Relaxed structures: SnGeSe3

In SnGeSe3, one Sn atom in 6 was replaced by Al, Sb or Bi. All runs used one cell of 30 atoms, in which the atoms and the lattice relaxed.

SnGeSe3 (P-31m), relaxed in r2SCAN+rVV10 (VASP):
{"group": "P-31m", "cell": {"a": 6.667, "c": 6.764}, "sites": [["Ge", "2e", 0, 0, 0.1771], ["Se", "6k", 0, 0.3393, 0.2773], ["Sn", "2c", "1/3", "2/3", 0]]}

SnGeSe3 (P-31m), relaxed in rev-vdW-DF2 (Quantum ESPRESSO):
{"group": "P-31m", "cell": {"a": 6.718, "c": 6.708}, "sites": [["Ge", "2e", 0, 0, 0.1804], ["Se", "6k", 0, 0.3403, 0.2835], ["Sn", "2c", "1/3", "2/3", 0]]}

Al substituting for Sn in SnGeSe3 (P-31m), 1 in 6, relaxed in r2SCAN+rVV10 (VASP):
{"group": "R32", "cell": {"a": 11.472, "c": 20.371}, "sites": [["Al", "3b", 0, 0, 0.5], ["Ge", "18f", 0.0004, 0.6681, 0.4415], ["Se", "18f", 0.0984, 0.2011, 0.4167], ["Se", "18f", 0.1028, 0.8901, 0.7386], ["Se", "18f", 0.1061, 0.216, 0.0752], ["Sn", "6c", 0, 0, 0.1687], ["Sn", "9e", 0, 0.3328, 0.5]]}

Al substituting for Sn in SnGeSe3 (P-31m), 1 in 6, relaxed in rev-vdW-DF2 (Quantum ESPRESSO):
{"group": "R32", "cell": {"a": 11.548, "c": 20.23}, "sites": [["Al", "3b", 0, 0, 0.5], ["Ge", "18f", 0.0001, 0.6684, 0.4405], ["Se", "18f", 0.097, 0.2007, 0.4152], ["Se", "18f", 0.1047, 0.8906, 0.7368], ["Se", "18f", 0.1053, 0.2175, 0.0728], ["Sn", "6c", 0, 0, 0.168], ["Sn", "9e", 0, 0.334, 0.5]]}

Sb substituting for Sn in SnGeSe3 (P-31m), 1 in 6, relaxed in r2SCAN+rVV10 (VASP):
{"group": "R32", "cell": {"a": 11.57, "c": 20.396}, "sites": [["Ge", "18f", 0.0003, 0.6677, 0.108], ["Sb", "3b", 0, 0, 0.5], ["Se", "18f", 0.1065, 0.2237, 0.4091], ["Se", "18f", 0.107, 0.2262, 0.0744], ["Se", "18f", 0.108, 0.5501, 0.4071], ["Sn", "6c", 0, 0, 0.1669], ["Sn", "9e", 0, 0.3361, 0.5]]}

Sb substituting for Sn in SnGeSe3 (P-31m), 1 in 6, relaxed in rev-vdW-DF2 (Quantum ESPRESSO):
{"group": "R32", "cell": {"a": 11.649, "c": 20.175}, "sites": [["Ge", "18f", 0.0002, 0.6672, 0.8933], ["Sb", "3b", 0, 0, 0.5], ["Se", "18f", 0.1063, 0.2209, 0.4062], ["Se", "18f", 0.1065, 0.2208, 0.0724], ["Se", "18f", 0.1073, 0.2203, 0.7382], ["Sn", "6c", 0, 0, 0.1674], ["Sn", "9e", 0, 0.3349, 0.5]]}

Bi substituting for Sn in SnGeSe3 (P-31m), 1 in 6, relaxed in r2SCAN+rVV10 (VASP):
{"group": "R32", "cell": {"a": 11.618, "c": 20.481}, "sites": [["Bi", "3b", 0, 0, 0.5], ["Ge", "18f", 0.0001, 0.668, 0.8918], ["Se", "18f", 0.1037, 0.5446, 0.7419], ["Se", "18f", 0.1038, 0.5454, 0.076], ["Se", "18f", 0.1043, 0.547, 0.4076], ["Sn", "6c", 0, 0, 0.1668], ["Sn", "9e", 0, 0.3377, 0.5]]}

Bi substituting for Sn in SnGeSe3 (P-31m), 1 in 6, relaxed in rev-vdW-DF2 (Quantum ESPRESSO):
{"group": "R32", "cell": {"a": 11.686, "c": 20.202}, "sites": [["Bi", "3b", 0, 0, 0.5], ["Ge", "18f", 0.0004, 0.6661, 0.5599], ["Se", "18f", 0.1069, 0.2227, 0.0727], ["Se", "18f", 0.1075, 0.5487, 0.0724], ["Se", "18f", 0.1075, 0.2224, 0.7385], ["Sn", "6c", 0, 0, 0.1673], ["Sn", "9e", 0, 0.3361, 0.5]]}
